Relaxed structures: La2YNi2B2N3

In La2YNi2B2N3, one N atom in 15 (next to 1 B) was replaced by C, O or S. All runs used one cell of 50 atoms, in which the atoms and the lattice relaxed.

La2YNi2B2N3 (I4/mmm), relaxed in r2SCAN:
{"group": "I4/mmm", "cell": {"a": 3.68, "c": 19.727}, "sites": [["B", "4e", 0, 0, 0.1947], ["La", "4e", 0, 0, 0.3727], ["N", "2b", 0, 0, 0.5], ["N", "4e", 0, 0, 0.1209], ["Ni", "4d", 0, 0.5, 0.25], ["Y", "2a", 0, 0, 0]]}

La2YNi2B2N3 (I4/mmm), relaxed in HSE06:
{"group": "I4/mmm", "cell": {"a": 3.676, "c": 19.603}, "sites": [["B", "4e", 0, 0, 0.1945], ["La", "4e", 0, 0, 0.3727], ["N", "2b", 0, 0, 0.5], ["N", "4e", 0, 0, 0.1214], ["Ni", "4d", 0, 0.5, 0.25], ["Y", "2a", 0, 0, 0]]}

C substituting for N (next to 1 B) in La2YNi2B2N3 (I4/mmm), 1 in 15, relaxed in r2SCAN:
{"group": "I4", "cell": {"a": 8.256, "c": 19.7}, "sites": [["B", "2a", 0, 0, 0.2046], ["B", "2a", 0, 0, 0.5998], ["B", "8c", 0.0999, 0.2992, 0.0948], ["B", "8c", 0.1, 0.3004, 0.7048], ["C", "2a", 0, 0, 0.5236], ["La", "2a", 0, 0, 0.0271], ["La", "2a", 0, 0, 0.7723], ["La", "8c", 0.0997, 0.3016, 0.5271], ["La", "8c", 0.0998, 0.3003, 0.2727], ["N", "2a", 0, 0, 0.2783], ["N", "2a", 0, 0, 0.8999], ["N", "8c", 0.1004, 0.2998, 0.7787], ["N", "8c", 0.1004, 0.3029, 0.3994], ["N", "8c", 0.1023, 0.2983, 0.021], ["Ni", "4b", 0, 0.5, 0.1497], ["Ni", "8c", 0.0995, 0.8, 0.1498], ["Ni", "8c", 0.1012, 0.798, 0.6508], ["Y", "2a", 0, 0, 0.3995], ["Y", "8c", 0.1002, 0.2997, 0.8998]]}

C substituting for N (next to 1 B) in La2YNi2B2N3 (I4/mmm), 1 in 15, relaxed in PBEsol:
{"group": "I4", "cell": {"a": 8.176, "c": 19.586}, "sites": [["B", "2a", 0, 0, 0.4043], ["B", "2a", 0, 0, 0.7995], ["B", "8c", 0.0999, 0.3001, 0.9049], ["B", "8c", 0.1003, 0.2994, 0.2949], ["C", "2a", 0, 0, 0.723], ["La", "2a", 0, 0, 0.2269], ["La", "2a", 0, 0, 0.9729], ["La", "8c", 0.0997, 0.3018, 0.7267], ["La", "8c", 0.0999, 0.3003, 0.473], ["N", "2a", 0, 0, 0.1], ["N", "2a", 0, 0, 0.4783], ["N", "8c", 0.1003, 0.3, 0.979], ["N", "8c", 0.1005, 0.3024, 0.5995], ["N", "8c", 0.1021, 0.2984, 0.2208], ["Ni", "4b", 0, 0.5, 0.3498], ["Ni", "8c", 0.0996, 0.7998, 0.3498], ["Ni", "8c", 0.1011, 0.7982, 0.8508], ["Y", "2a", 0, 0, 0.5991], ["Y", "8c", 0.1006, 0.2996, 0.0998]]}

C substituting for N (next to 1 B) in La2YNi2B2N3 (I4/mmm), 1 in 15, relaxed in HSE06:
{"group": "I4", "cell": {"a": 8.307, "c": 19.288}, "sites": [["B", "2a", 0, 0, 0.4013], ["B", "2a", 0, 0, 0.8026], ["B", "8c", 0.0998, 0.2988, 0.9023], ["B", "8c", 0.1007, 0.2995, 0.2977], ["C", "2a", 0, 0, 0.7255], ["La", "2a", 0, 0, 0.2285], ["La", "2a", 0, 0, 0.9718], ["La", "8c", 0.0997, 0.3015, 0.7278], ["La", "8c", 0.0999, 0.3003, 0.4715], ["N", "2a", 0, 0, 0.1003], ["N", "2a", 0, 0, 0.4759], ["N", "8c", 0.1003, 0.3005, 0.9769], ["N", "8c", 0.1008, 0.3029, 0.5994], ["N", "8c", 0.1016, 0.2983, 0.2231], ["Ni", "4b", 0, 0.5, 0.3498], ["Ni", "8c", 0.0996, 0.7995, 0.3498], ["Ni", "8c", 0.1008, 0.7977, 0.8505], ["Y", "2a", 0, 0, 0.5991], ["Y", "8c", 0.1001, 0.2996, 0.0998]]}

O substituting for N (next to 1 B) in La2YNi2B2N3 (I4/mmm), 1 in 15, relaxed in r2SCAN:
{"group": "I4", "cell": {"a": 8.153, "c": 20.111}, "sites": [["B", "2a", 0, 0, 0.4079], ["B", "2a", 0, 0, 0.7942], ["B", "8c", 0.0995, 0.2981, 0.9083], ["B", "8c", 0.1012, 0.3013, 0.2922], ["La", "2a", 0, 0, 0.2261], ["La", "2a", 0, 0, 0.9749], ["La", "8c", 0.1004, 0.3004, 0.4736], ["La", "8c", 0.101, 0.3008, 0.7259], ["N", "2a", 0, 0, 0.1006], ["N", "2a", 0, 0, 0.4807], ["N", "8c", 0.0982, 0.3013, 0.2196], ["N", "8c", 0.0995, 0.2967, 0.6003], ["N", "8c", 0.1001, 0.3004, 0.9808], ["Ni", "4b", 0, 0.5, 0.3501], ["Ni", "8c", 0.0993, 0.8011, 0.8491], ["Ni", "8c", 0.1, 0.7999, 0.3501], ["O", "2a", 0, 0, 0.7187], ["Y", "2a", 0, 0, 0.5972], ["Y", "8c", 0.1011, 0.3002, 0.0999]]}

O substituting for N (next to 1 B) in La2YNi2B2N3 (I4/mmm), 1 in 15, relaxed in PBEsol:
{"group": "I4", "cell": {"a": 8.106, "c": 19.803}, "sites": [["B", "2a", 0, 0, 0.4061], ["B", "2a", 0, 0, 0.7943], ["B", "8c", 0.0991, 0.2979, 0.907], ["B", "8c", 0.1013, 0.3017, 0.2938], ["La", "2a", 0, 0, 0.2267], ["La", "2a", 0, 0, 0.975], ["La", "8c", 0.1003, 0.3003, 0.4734], ["La", "8c", 0.1011, 0.301, 0.726], ["N", "2a", 0, 0, 0.1009], ["N", "2a", 0, 0, 0.4798], ["N", "8c", 0.0981, 0.3012, 0.2201], ["N", "8c", 0.0995, 0.2969, 0.6002], ["N", "8c", 0.1002, 0.3003, 0.9804], ["Ni", "4b", 0, 0.5, 0.3503], ["Ni", "8c", 0.0991, 0.8015, 0.8491], ["Ni", "8c", 0.1002, 0.7995, 0.3501], ["O", "2a", 0, 0, 0.7188], ["Y", "2a", 0, 0, 0.5974], ["Y", "8c", 0.1008, 0.3002, 0.1]]}

O substituting for N (next to 1 B) in La2YNi2B2N3 (I4/mmm), 1 in 15, relaxed in HSE06:
{"group": "I4", "cell": {"a": 8.127, "c": 20.087}, "sites": [["B", "2a", 0, 0, 0.4072], ["B", "2a", 0, 0, 0.7915], ["B", "8c", 0.0973, 0.2947, 0.9098], ["B", "8c", 0.1039, 0.3038, 0.2916], ["La", "2a", 0, 0, 0.2273], ["La", "2a", 0, 0, 0.9759], ["La", "8c", 0.1005, 0.3004, 0.4733], ["La", "8c", 0.1009, 0.3005, 0.7257], ["N", "2a", 0, 0, 0.1019], ["N", "2a", 0, 0, 0.4795], ["N", "8c", 0.0979, 0.3008, 0.2197], ["N", "8c", 0.0994, 0.2966, 0.6001], ["N", "8c", 0.1001, 0.3009, 0.9815], ["Ni", "4b", 0, 0.5, 0.3501], ["Ni", "8c", 0.0994, 0.8019, 0.8491], ["Ni", "8c", 0.1, 0.799, 0.3501], ["O", "2a", 0, 0, 0.7169], ["Y", "2a", 0, 0, 0.5969], ["Y", "8c", 0.101, 0.3, 0.1]]}

S substituting for N (next to 1 B) in La2YNi2B2N3 (I4/mmm), 1 in 15, relaxed in r2SCAN:
{"group": "I4", "cell": {"a": 8.301, "c": 19.767}, "sites": [["B", "2a", 0, 0, 0.4032], ["B", "2a", 0, 0, 0.8199], ["B", "8c", 0.1008, 0.3026, 0.9046], ["B", "8c", 0.1024, 0.2979, 0.2949], ["La", "2a", 0, 0, 0.2266], ["La", "2a", 0, 0, 0.9727], ["La", "8c", 0.0999, 0.3018, 0.4716], ["La", "8c", 0.1042, 0.3137, 0.7274], ["N", "2a", 0, 0, 0.0998], ["N", "2a", 0, 0, 0.4768], ["N", "8c", 0.1005, 0.3008, 0.5987], ["N", "8c", 0.1014, 0.299, 0.9784], ["N", "8c", 0.1047, 0.2979, 0.2208], ["Ni", "4b", 0, 0.5, 0.3499], ["Ni", "8c", 0.0979, 0.8007, 0.3496], ["Ni", "8c", 0.1031, 0.7954, 0.8516], ["S", "2a", 0, 0, 0.7225], ["Y", "2a", 0, 0, 0.5908], ["Y", "8c", 0.1049, 0.2994, 0.0992]]}

S substituting for N (next to 1 B) in La2YNi2B2N3 (I4/mmm), 1 in 15, relaxed in PBEsol:
{"group": "I4", "cell": {"a": 8.221, "c": 19.636}, "sites": [["B", "2a", 0, 0, 0.4028], ["B", "2a", 0, 0, 0.8184], ["B", "8c", 0.1007, 0.3019, 0.9046], ["B", "8c", 0.1022, 0.298, 0.2951], ["La", "2a", 0, 0, 0.2265], ["La", "2a", 0, 0, 0.9729], ["La", "8c", 0.0998, 0.3016, 0.4721], ["La", "8c", 0.1039, 0.3134, 0.7271], ["N", "2a", 0, 0, 0.0999], ["N", "2a", 0, 0, 0.4768], ["N", "8c", 0.1005, 0.3008, 0.5988], ["N", "8c", 0.1012, 0.2994, 0.9787], ["N", "8c", 0.1046, 0.2976, 0.2206], ["Ni", "4b", 0, 0.5, 0.3499], ["Ni", "8c", 0.098, 0.8003, 0.3497], ["Ni", "8c", 0.1031, 0.7953, 0.8515], ["S", "2a", 0, 0, 0.7218], ["Y", "2a", 0, 0, 0.591], ["Y", "8c", 0.1044, 0.2992, 0.0993]]}

S substituting for N (next to 1 B) in La2YNi2B2N3 (I4/mmm), 1 in 15, relaxed in HSE06:
{"group": "I4", "cell": {"a": 8.355, "c": 19.347}, "sites": [["B", "2a", 0, 0, 0.4], ["B", "2a", 0, 0, 0.8252], ["B", "8c", 0.1002, 0.2989, 0.9017], ["B", "8c", 0.1026, 0.2983, 0.2976], ["La", "2a", 0, 0, 0.2281], ["La", "2a", 0, 0, 0.9728], ["La", "8c", 0.0997, 0.3016, 0.4703], ["La", "8c", 0.1044, 0.3134, 0.7281], ["N", "2a", 0, 0, 0.1008], ["N", "2a", 0, 0, 0.4747], ["N", "8c", 0.1013, 0.3001, 0.5986], ["N", "8c", 0.1015, 0.2997, 0.9765], ["N", "8c", 0.1043, 0.2976, 0.2225], ["Ni", "4b", 0, 0.5, 0.3496], ["Ni", "8c", 0.0957, 0.7992, 0.3496], ["Ni", "8c", 0.1015, 0.7939, 0.8512], ["S", "2a", 0, 0, 0.7262], ["Y", "2a", 0, 0, 0.5911], ["Y", "8c", 0.1054, 0.299, 0.0993]]}
